Relaxed structures: TiPd2

The amount of Cd in TiPd2 was varied, by putting it in place of one Ti atom in cells of 27 and 15 atoms. In each cell the atoms and the lattice relaxed.

TiPd2 (I4/mmm), relaxed in SOGGA (VASP):
{"group": "I4/mmm", "cell": {"a": 3.213, "c": 8.571}, "sites": [["Pd", "4e", 0, 0, 0.3422], ["Ti", "2a", 0, 0, 0]]}

Cd substituting for Ti in TiPd2 (I4/mmm), 11.1% Cd, relaxed in r2SCAN (our DFT code):
{"group": "I4/mmm", "cell": {"a": 9.736, "c": 8.748}, "sites": [["Cd", "2a", 0, 0, 0], ["Pd", "4e", 0, 0, 0.344], ["Pd", "16m", 0.172, 0.172, 0.159], ["Pd", "16n", 0, 0.3345, 0.3441], ["Ti", "8h", 0.1669, 0.1669, 0.5], ["Ti", "8i", 0, 0.3317, 0]]}

Cd substituting for Ti in TiPd2 (I4/mmm), 11.1% Cd, relaxed in PBEsol (our DFT code):
{"group": "I4/mmm", "cell": {"a": 9.69, "c": 8.639}, "sites": [["Cd", "2a", 0, 0, 0], ["Pd", "4e", 0, 0, 0.3436], ["Pd", "16m", 0.1717, 0.1717, 0.16], ["Pd", "16n", 0, 0.3346, 0.3434], ["Ti", "8h", 0.167, 0.167, 0.5], ["Ti", "8i", 0, 0.3315, 0]]}

Cd substituting for Ti in TiPd2 (I4/mmm), 11.1% Cd, relaxed in SOGGA (VASP):
{"group": "I4/mmm", "cell": {"a": 9.656, "c": 8.611}, "sites": [["Cd", "2a", 0, 0, 0], ["Pd", "4e", 0, 0, 0.3433], ["Pd", "16m", 0.1716, 0.1716, 0.1605], ["Pd", "16n", 0, 0.3346, 0.3431], ["Ti", "8h", 0.167, 0.167, 0.5], ["Ti", "8i", 0, 0.3315, 0]]}

Cd substituting for Ti in TiPd2 (I4/mmm), 11.1% Cd, relaxed in r2SCAN+SOC (our DFT code):
{"group": "I4/mmm", "cell": {"a": 9.735, "c": 8.746}, "sites": [["Cd", "2a", 0, 0, 0], ["Pd", "4e", 0, 0, 0.344], ["Pd", "16m", 0.1719, 0.1719, 0.1591], ["Pd", "16n", 0, 0.3344, 0.3441], ["Ti", "8h", 0.167, 0.167, 0.5], ["Ti", "8i", 0, 0.3319, 0]]}

Cd substituting for Ti in TiPd2 (I4/mmm), 11.1% Cd, relaxed in HSE06 (our DFT code):
{"group": "I4/mmm", "cell": {"a": 9.678, "c": 8.834}, "sites": [["Cd", "2a", 0, 0, 0], ["Pd", "4e", 0, 0, 0.3454], ["Pd", "16m", 0.1724, 0.1724, 0.1575], ["Pd", "16n", 0, 0.3343, 0.3455], ["Ti", "8h", 0.1669, 0.1669, 0.5], ["Ti", "8i", 0, 0.3322, 0]]}

Cd substituting for Ti in TiPd2 (I4/mmm), 20% Cd, relaxed in r2SCAN (our DFT code):
{"group": "I4/m", "cell": {"a": 7.254, "c": 8.826}, "sites": [["Cd", "2a", 0, 0, 0], ["Pd", "4e", 0, 0, 0.3437], ["Pd", "16i", 0.1084, 0.6853, 0.1571], ["Ti", "8h", 0.1051, 0.698, 0.5]]}

Cd substituting for Ti in TiPd2 (I4/mmm), 20% Cd, relaxed in PBEsol (our DFT code):
{"group": "I4/m", "cell": {"a": 7.222, "c": 8.706}, "sites": [["Cd", "2a", 0, 0, 0], ["Pd", "4e", 0, 0, 0.343], ["Pd", "16i", 0.1084, 0.6857, 0.158], ["Ti", "8h", 0.1052, 0.6976, 0.5]]}

Cd substituting for Ti in TiPd2 (I4/mmm), 20% Cd, relaxed in SOGGA (VASP):
{"group": "I4/m", "cell": {"a": 7.199, "c": 8.67}, "sites": [["Cd", "2a", 0, 0, 0], ["Pd", "4e", 0, 0, 0.3426], ["Pd", "16i", 0.1083, 0.6859, 0.1585], ["Ti", "8h", 0.1052, 0.6976, 0.5]]}

Cd substituting for Ti in TiPd2 (I4/mmm), 20% Cd, relaxed in r2SCAN+SOC (our DFT code):
{"group": "I4/m", "cell": {"a": 7.253, "c": 8.824}, "sites": [["Cd", "2a", 0, 0, 0], ["Pd", "4e", 0, 0, 0.3436], ["Pd", "16i", 0.1084, 0.6854, 0.1572], ["Ti", "8h", 0.105, 0.6979, 0.5]]}

Cd substituting for Ti in TiPd2 (I4/mmm), 20% Cd, relaxed in HSE06 (our DFT code):
{"group": "I4/m", "cell": {"a": 7.216, "c": 8.913}, "sites": [["Cd", "2a", 0, 0, 0], ["Pd", "4e", 0, 0, 0.3449], ["Pd", "16i", 0.1088, 0.6844, 0.1557], ["Ti", "8h", 0.1048, 0.6979, 0.5]]}
